Relaxed structures: KAuTe2

In KAuTe2, one Te atom in 16 was replaced by As or Sb. All runs used one cell of 32 atoms, in which the atoms and the lattice relaxed.

KAuTe2 (P4/mbm), relaxed in HSE06 (VASP):
{"group": "P4/mbm", "cell": {"a": 8.319, "c": 3.991}, "sites": [["Au", "2d", 0, 0.5, 0], ["K", "2a", 0, 0, 0], ["Te", "4h", 0.1496, 0.6496, 0.5]]}

KAuTe2 (P4/mbm), relaxed in PBEsol (Quantum ESPRESSO):
{"group": "P4/mbm", "cell": {"a": 8.04, "c": 4.005}, "sites": [["Au", "2d", 0, 0.5, 0], ["K", "2a", 0, 0, 0], ["Te", "4h", 0.1557, 0.6557, 0.5]]}

As substituting for Te in KAuTe2 (P4/mbm), 1 in 16, spin-polarized, relaxed in HSE06 (VASP):
{"group": "Imm2", "cell": {"a": 11.601, "b": 15.962, "c": 11.829}, "sites": [["As", "2a", 0, 0, 0.117], ["Au", "4d", 0, 0.1251, 0.4976], ["Au", "4d", 0, 0.1254, 0.9913], ["Au", "4d", 0, 0.374, 0.0074], ["Au", "4d", 0, 0.3761, 0.5063], ["K", "8e", 0.2481, 0.3738, 0.2508], ["K", "8e", 0.2495, 0.3736, 0.7518], ["Te", "2a", 0, 0, 0.8461], ["Te", "2b", 0, 0.5, 0.1567], ["Te", "2b", 0, 0.5, 0.8609], ["Te", "4c", 0.1513, 0, 0.4951], ["Te", "4c", 0.1545, 0.5, 0.506], ["Te", "4d", 0, 0.2447, 0.1502], ["Te", "4d", 0, 0.2567, 0.8476], ["Te", "8e", 0.1505, 0.2508, 0.5015]]}

As substituting for Te in KAuTe2 (P4/mbm), 1 in 16, spin-polarized, relaxed in PBEsol (Quantum ESPRESSO):
{"group": "Imm2", "cell": {"a": 11.136, "b": 16.033, "c": 11.424}, "sites": [["As", "2a", 0, 0, 0.6202], ["Au", "4d", 0, 0.1249, 0.4901], ["Au", "4d", 0, 0.1251, 0.0002], ["Au", "4d", 0, 0.3743, 0.5069], ["Au", "4d", 0, 0.3762, 0.0074], ["K", "8e", 0.2464, 0.1249, 0.7515], ["K", "8e", 0.2485, 0.3728, 0.7511], ["Te", "2a", 0, 0, 0.3376], ["Te", "2b", 0, 0.5, 0.3537], ["Te", "2b", 0, 0.5, 0.6627], ["Te", "4c", 0.1585, 0, 0.9983], ["Te", "4c", 0.162, 0.5, 0.0048], ["Te", "4d", 0, 0.2449, 0.6541], ["Te", "4d", 0, 0.2569, 0.3411], ["Te", "8e", 0.1577, 0.2508, 0.0024]]}

As substituting for Te in KAuTe2 (P4/mbm), 1 in 16, spin-polarized, relaxed in r2SCAN (VASP):
{"group": "Imm2", "cell": {"a": 11.54, "b": 15.972, "c": 11.717}, "sites": [["As", "2a", 0, 0, 0.1246], ["Au", "4d", 0, 0.1239, 0.9944], ["Au", "4d", 0, 0.1251, 0.4982], ["Au", "4d", 0, 0.3739, 0.0063], ["Au", "4d", 0, 0.3759, 0.5051], ["K", "8e", 0.2489, 0.3737, 0.2501], ["K", "8e", 0.2497, 0.1261, 0.2514], ["Te", "2a", 0, 0, 0.8441], ["Te", "2b", 0, 0.5, 0.1583], ["Te", "2b", 0, 0.5, 0.8565], ["Te", "4c", 0.1537, 0, 0.4957], ["Te", "4c", 0.1564, 0.5, 0.5038], ["Te", "4d", 0, 0.2452, 0.153], ["Te", "4d", 0, 0.2546, 0.8463], ["Te", "8e", 0.1532, 0.2507, 0.5012]]}

Sb substituting for Te in KAuTe2 (P4/mbm), 1 in 16, spin-polarized, relaxed in HSE06 (VASP):
{"group": "Imm2", "cell": {"a": 11.585, "b": 16.063, "c": 11.852}, "sites": [["Au", "4d", 0, 0.1251, 0.4974], ["Au", "4d", 0, 0.1305, 0.9891], ["Au", "4d", 0, 0.3749, 0.0056], ["Au", "4d", 0, 0.376, 0.5067], ["K", "8e", 0.247, 0.3723, 0.7528], ["K", "8e", 0.2488, 0.3741, 0.2512], ["Sb", "2a", 0, 0, 0.1257], ["Te", "2a", 0, 0, 0.8515], ["Te", "2b", 0, 0.5, 0.1549], ["Te", "2b", 0, 0.5, 0.8596], ["Te", "4c", 0.1508, 0, 0.4948], ["Te", "4c", 0.1541, 0.5, 0.507], ["Te", "4d", 0, 0.2475, 0.1494], ["Te", "4d", 0, 0.2598, 0.8435], ["Te", "8e", 0.1499, 0.2508, 0.5013]]}

Sb substituting for Te in KAuTe2 (P4/mbm), 1 in 16, spin-polarized, relaxed in PBEsol (Quantum ESPRESSO):
{"group": "Imm2", "cell": {"a": 11.149, "b": 16.124, "c": 11.421}, "sites": [["Au", "4d", 0, 0.1252, 0.9983], ["Au", "4d", 0, 0.1295, 0.4888], ["Au", "4d", 0, 0.375, 0.5056], ["Au", "4d", 0, 0.376, 0.008], ["K", "8e", 0.2497, 0.3736, 0.7511], ["K", "8e", 0.2499, 0.3727, 0.2525], ["Sb", "2a", 0, 0, 0.6317], ["Te", "2a", 0, 0, 0.3434], ["Te", "2b", 0, 0.5, 0.3525], ["Te", "2b", 0, 0.5, 0.6616], ["Te", "4c", 0.1576, 0, 0.9955], ["Te", "4c", 0.1612, 0.5, 0.0064], ["Te", "4d", 0, 0.2474, 0.6542], ["Te", "4d", 0, 0.2591, 0.3378], ["Te", "8e", 0.1571, 0.2507, 0.0018]]}

Sb substituting for Te in KAuTe2 (P4/mbm), 1 in 16, spin-polarized, relaxed in r2SCAN (VASP):
{"group": "Imm2", "cell": {"a": 11.552, "b": 16.061, "c": 11.728}, "sites": [["Au", "4d", 0, 0.1251, 0.4975], ["Au", "4d", 0, 0.1287, 0.994], ["Au", "4d", 0, 0.3748, 0.0041], ["Au", "4d", 0, 0.3758, 0.5048], ["K", "8e", 0.2464, 0.372, 0.7523], ["K", "8e", 0.2499, 0.1258, 0.7501], ["Sb", "2a", 0, 0, 0.1365], ["Te", "2a", 0, 0, 0.8511], ["Te", "2b", 0, 0.5, 0.1562], ["Te", "2b", 0, 0.5, 0.8544], ["Te", "4c", 0.153, 0, 0.4951], ["Te", "4c", 0.1556, 0.5, 0.504], ["Te", "4d", 0, 0.2485, 0.1527], ["Te", "4d", 0, 0.2567, 0.8428], ["Te", "8e", 0.1525, 0.2505, 0.5006]]}
